Relaxed structures: Hg3Zn2SeTe4

In Hg3Zn2SeTe4, a fraction x of the Zn atoms was replaced by Cd. Every composition used one cell of 10 atoms with 2 of these sites, and the atoms and the lattice relaxed.

Hg3Zn2SeTe4 (Cm), relaxed in r2SCAN (VASP):
{"group": "Cm", "cell": {"a": 23.176, "b": 4.44, "c": 6.317, "beta": 105.7}, "sites": [["Hg", "2a", 0.0012, 0, 0.0122], ["Hg", "2a", 0.2053, 0, 0.2116], ["Hg", "2a", 0.394, 0, 0.4015], ["Se", "2a", 0.2995, 0, 0.5756], ["Te", "2a", 0.0035, 0.5, 0.7384], ["Te", "2a", 0.1029, 0, 0.377], ["Te", "2a", 0.2026, 0.5, 0.9314], ["Te", "2a", 0.3911, 0.5, 0.1229], ["Zn", "2a", 0.1023, 0.5, 0.6078], ["Zn", "2a", 0.2977, 0.5, 0.7718]]}

Hg3Zn2SeTe4 (Cm), relaxed in PBEsol (SIESTA):
{"group": "Cm", "cell": {"a": 23.228, "b": 4.448, "c": 6.343, "beta": 105.8}, "sites": [["Hg", "2a", 0.0017, 0, 0.0113], ["Hg", "2a", 0.2061, 0, 0.2138], ["Hg", "2a", 0.3932, 0, 0.3987], ["Se", "2a", 0.2998, 0, 0.5747], ["Te", "2a", 0.0024, 0.5, 0.7375], ["Te", "2a", 0.1033, 0, 0.3756], ["Te", "2a", 0.2025, 0.5, 0.9349], ["Te", "2a", 0.3918, 0.5, 0.1235], ["Zn", "2a", 0.1021, 0.5, 0.6086], ["Zn", "2a", 0.2971, 0.5, 0.7714]]}

Hg3ZnCdSeTe4 (Cm), relaxed in PBEsol (SIESTA):
{"group": "Cm", "cell": {"a": 23.468, "b": 4.522, "c": 6.415, "beta": 105.83}, "sites": [["Cd", "2a", 0.2971, 0.5, 0.769], ["Hg", "2a", 0.0046, 0, 0.0136], ["Hg", "2a", 0.202, 0, 0.2084], ["Hg", "2a", 0.3966, 0, 0.3984], ["Se", "2a", 0.2997, 0, 0.5471], ["Te", "2a", 0.0025, 0.5, 0.7454], ["Te", "2a", 0.1029, 0, 0.3838], ["Te", "2a", 0.1977, 0.5, 0.9391], ["Te", "2a", 0.397, 0.5, 0.1357], ["Zn", "2a", 0.0999, 0.5, 0.6094]]}

Hg3Cd2SeTe4 (Cm), relaxed in PBE (VASP):
{"group": "Cm", "cell": {"a": 24.112, "b": 4.643, "c": 6.551, "beta": 105.75}, "sites": [["Cd", "2a", 0.0996, 0.5, 0.5911], ["Cd", "2a", 0.2999, 0.5, 0.8262], ["Hg", "2a", 0.0009, 0, 0.9927], ["Hg", "2a", 0.2051, 0, 0.2008], ["Hg", "2a", 0.3947, 0, 0.3918], ["Se", "2a", 0.3, 0, 0.047], ["Te", "2a", 0.1026, 0, 0.8484], ["Te", "2a", 0.203, 0.5, 0.4555], ["Te", "2a", 0.3969, 0.5, 0.6501], ["Te", "2a", 0.4975, 0, 0.2465]]}

Hg3Cd2SeTe4 (Cm), relaxed in PBEsol (SIESTA):
{"group": "Cm", "cell": {"a": 23.779, "b": 4.584, "c": 6.462, "beta": 105.73}, "sites": [["Cd", "2a", 0.0991, 0.5, 0.5892], ["Cd", "2a", 0.2997, 0.5, 0.8259], ["Hg", "2a", 0.0018, 0, 0.994], ["Hg", "2a", 0.2057, 0, 0.2015], ["Hg", "2a", 0.3937, 0, 0.3921], ["Se", "2a", 0.3, 0, 0.0456], ["Te", "2a", 0.1033, 0, 0.8481], ["Te", "2a", 0.2029, 0.5, 0.4556], ["Te", "2a", 0.3971, 0.5, 0.6519], ["Te", "2a", 0.4968, 0, 0.2461]]}
